Relaxed structures: WTiSiGe3

One point defect at a time was put into WTiSiGe3: Ge vacancy (next to 7 Ge, 2 Si, 2 Ti and 3 W); Si-on-Ge antisite (next to 7 Ge, 2 Si, 2 Ti and 3 W); W vacancy. The perfect cell has 36 atoms. Its lattice was held, and the atoms relaxed.

A neutral Ge vacancy (next to 7 Ge, 2 Si, 2 Ti and 3 W) in WTiSiGe3 (C2), 36-atom cell, relaxed in r2SCAN:
35
Lattice="-7.2452 0 4.306 7.2493 0 4.3133 0 8.6842 0" pbc="T T T"
Si 0.071 1.299 0.132
W -1.267 2.176 2.152
Ge 1.209 3.395 2.155
Ge -1.204 5.144 2.154
Ge 3.622 5.144 2.157
W 1.209 6.372 2.155
Ge -1.032 8.075 2.157
Ge 3.45 8.075 2.154
Si 2.347 1.299 4.179
Ti -4.842 0.041 4.265
Si -2.414 1.301 4.308
Ge -4.843 2.932 4.32
Ge 0.016 2.932 4.297
Ge 4.834 3.009 4.312
Ti -7.239 4.37 4.306
Ti -2.414 4.354 4.308
Ti 2.411 4.37 4.311
Si -4.815 5.634 4.301
Si -0.012 5.634 4.316
Si 4.834 5.695 4.312
Ge -7.197 7.368 4.333
Ge -2.414 7.383 4.308
Ge 2.37 7.368 4.284
Ti 4.834 8.652 4.312
Ti 0.015 0.041 4.352
Ge 3.609 0.794 6.402
Ge -1.187 0.794 6.528
W 1.211 2.121 6.465
W -3.56 2.176 6.465
Ge -1.199 3.564 6.466
Ge 3.621 3.564 6.464
Ge 1.211 5.159 6.465
W -1.2 6.514 6.467
W 3.622 6.514 6.463
Ge 1.211 7.933 6.465

A neutral Ge vacancy (next to 7 Ge, 2 Si, 2 Ti and 3 W) in WTiSiGe3 (C2), 36-atom cell, relaxed in PBEsol:
35
Lattice="-7.2367 0 4.3223 7.2416 0 4.3309 0 8.5022 0" pbc="T T T"
Ti 0.008 4.275 0.004
Si 0.082 1.297 0.137
W -1.267 2.142 2.162
Ge 1.208 3.336 2.164
Ge -1.202 5.016 2.162
Ge 3.618 5.016 2.166
W 1.208 6.244 2.164
Ge -1.017 7.923 2.16
Ge 3.432 7.923 2.168
Si 2.334 1.297 4.191
Ti -4.834 0.02 4.28
Si -2.411 1.3 4.325
Ge -4.831 2.855 4.335
Ge 0.01 2.855 4.316
Ge 4.829 2.914 4.329
Ti -2.411 4.258 4.325
Ti 2.407 4.275 4.324
Si -4.81 5.552 4.318
Si -0.011 5.552 4.332
Si 4.829 5.601 4.329
Ge -7.193 7.185 4.343
Ge -2.411 7.207 4.325
Ge 2.372 7.185 4.307
Ti 4.829 8.472 4.329
Ti 0.013 0.02 4.37
Ge 3.609 0.747 6.431
Ge -1.188 0.747 6.55
W -3.554 2.142 6.489
W 1.21 2.095 6.491
Ge -1.198 3.516 6.494
Ge 3.618 3.516 6.487
Ge 1.21 5.014 6.491
W -1.198 6.372 6.492
W 3.619 6.372 6.489
Ge 1.21 7.789 6.491

A neutral Si-on-Ge antisite (next to 7 Ge, 2 Si, 2 Ti and 3 W) in WTiSiGe3 (C2), 36-atom cell, relaxed in r2SCAN:
36
Lattice="-7.2452 0 4.306 7.2493 0 4.3133 0 8.6842 0" pbc="T T T"
Si 0.034 1.291 0.022
Ti 0 4.355 0.004
Si 1.209 0.844 2.155
W -1.174 2.115 2.155
W 3.592 2.115 2.156
Ge 1.209 3.523 2.155
Ge -3.618 3.572 2.15
Ge -1.201 5.162 2.154
Ge 3.619 5.162 2.157
W -3.621 6.485 2.152
W 1.209 6.509 2.155
Ge -1.188 7.928 2.151
Ge 3.606 7.928 2.16
Ti -4.84 0.022 4.32
Ti 0.012 0.022 4.297
Ti 4.834 0.013 4.312
Si -2.414 1.306 4.308
Si 2.384 1.291 4.289
Ge -4.83 3.019 4.302
Ge 0.003 3.019 4.315
Ge 4.834 2.994 4.312
Ti -2.414 4.359 4.308
Ti 2.418 4.355 4.307
Si 4.834 5.647 4.312
Si -4.833 5.656 4.31
Si 0.005 5.656 4.307
Ge -2.414 7.36 4.308
Ge 2.42 7.355 4.313
Ge 7.247 7.355 4.311
Ge -1.198 0.806 6.469
Ge 3.62 0.806 6.462
W 1.211 2.138 6.465
Ge -1.209 3.572 6.467
Ge 1.211 5.151 6.465
W -1.206 6.485 6.464
Ge 1.211 7.914 6.465

A neutral Si-on-Ge antisite (next to 7 Ge, 2 Si, 2 Ti and 3 W) in WTiSiGe3 (C2), 36-atom cell, relaxed in PBEsol:
36
Lattice="-7.2367 0 4.3223 7.2416 0 4.3309 0 8.5022 0" pbc="T T T"
Si 0.034 1.3 0.023
Ti 0 4.261 0.002
Si 1.208 0.782 2.164
W -1.173 2.08 2.162
W 3.589 2.08 2.166
Ge 1.208 3.485 2.164
Ge -1.201 5.013 2.163
Ge 3.616 5.013 2.165
W -3.618 6.354 2.16
W 1.208 6.378 2.164
Ge -1.187 7.783 2.16
Ge 3.603 7.783 2.168
Ti -4.833 0.017 4.335
Ti 0.012 0.017 4.315
Ti 4.829 0.007 4.329
Si -2.411 1.318 4.325
Si 2.381 1.3 4.305
Ge -4.825 2.93 4.319
Ge 0.004 2.93 4.331
Ge 4.829 2.907 4.329
Ti -2.411 4.262 4.325
Ti 2.416 4.261 4.326
Si -4.826 5.573 4.326
Si 0.004 5.573 4.324
Si 4.829 5.565 4.329
Ge -2.411 7.18 4.325
Ge 2.417 7.176 4.33
Ge -1.197 0.755 6.494
Ge 3.618 0.755 6.487
W 1.21 2.097 6.491
Ge -1.206 3.521 6.492
Ge 3.626 3.521 6.489
Ge 1.21 5.008 6.491
W -1.204 6.354 6.49
Ge 1.21 7.772 6.491
Ge 0.003 7.176 8.651

A neutral W vacancy in WTiSiGe3 (C2), 36-atom cell, relaxed in r2SCAN:
35
Lattice="-7.2452 0 4.306 7.2493 0 4.3133 0 8.6842 0" pbc="T T T"
Si -0.008 1.329 0.008
Ge 0.124 7.164 0.083
Ge -1.15 7.951 2.147
Ge 1.209 0.818 2.155
W -1.229 2.145 2.156
Ge -3.616 3.608 2.158
Ge 1.209 3.623 2.155
Ge -1.167 5.122 2.16
Ge 3.585 5.122 2.151
Ge 3.568 7.951 2.164
Ge 2.294 7.164 4.228
Ti -4.812 0.008 4.297
Ti -0.016 0.008 4.32
Si -2.414 1.294 4.308
Si 2.426 1.329 4.303
Ge -4.824 2.984 4.315
Ge -0.003 2.984 4.302
Ge 4.834 3.019 4.312
Ti -2.414 4.393 4.308
Ti 2.436 4.362 4.323
Si 4.834 5.684 4.312
Si -4.886 5.821 4.314
Si 0.059 5.821 4.303
Ge -2.414 7.341 4.308
Ti 4.834 8.654 4.312
Ge -1.205 0.753 6.475
Ge 3.627 0.753 6.455
W -3.598 2.145 6.461
W 1.211 2.133 6.465
Ge -1.211 3.608 6.459
Ge 1.211 5.111 6.465
W -1.212 6.492 6.476
W 3.634 6.492 6.455
Ge 1.211 7.937 6.465
Ti -0.014 4.362 8.607

A neutral W vacancy in WTiSiGe3 (C2), 36-atom cell, relaxed in PBEsol:
35
Lattice="-7.2367 0 4.3223 7.2416 0 4.3309 0 8.5022 0" pbc="T T T"
Si -0.006 1.325 0.009
Ge 0.118 7.012 0.09
Ge 1.208 0.769 2.164
W -1.231 2.105 2.165
Ge -3.613 3.548 2.165
Ge 1.208 3.589 2.164
Ge -1.173 4.998 2.165
Ge 3.588 4.998 2.163
Ge -1.157 7.792 2.159
Ge 3.572 7.792 2.169
Ge 2.297 7.012 4.238
Ti -4.807 0.006 4.314
Ti -0.014 0.006 4.336
Si -2.411 1.303 4.325
Si 2.422 1.325 4.319
Ge -4.823 2.907 4.335
Ge 0.002 2.907 4.315
Ge 4.829 2.929 4.329
Ti -2.411 4.275 4.325
Ti 2.433 4.263 4.34
Si 4.829 5.591 4.329
Si -4.877 5.706 4.341
Si 0.056 5.706 4.31
Ge -2.411 7.167 4.325
Ti 4.829 8.487 4.329
Ge -1.203 0.714 6.499
Ge 3.623 0.714 6.482
W -3.59 2.105 6.485
W 1.21 2.094 6.491
Ge -1.208 3.548 6.485
Ge 1.21 4.986 6.491
W -1.209 6.36 6.501
W 3.629 6.36 6.48
Ge 1.21 7.779 6.491
Ti -0.013 4.263 8.642
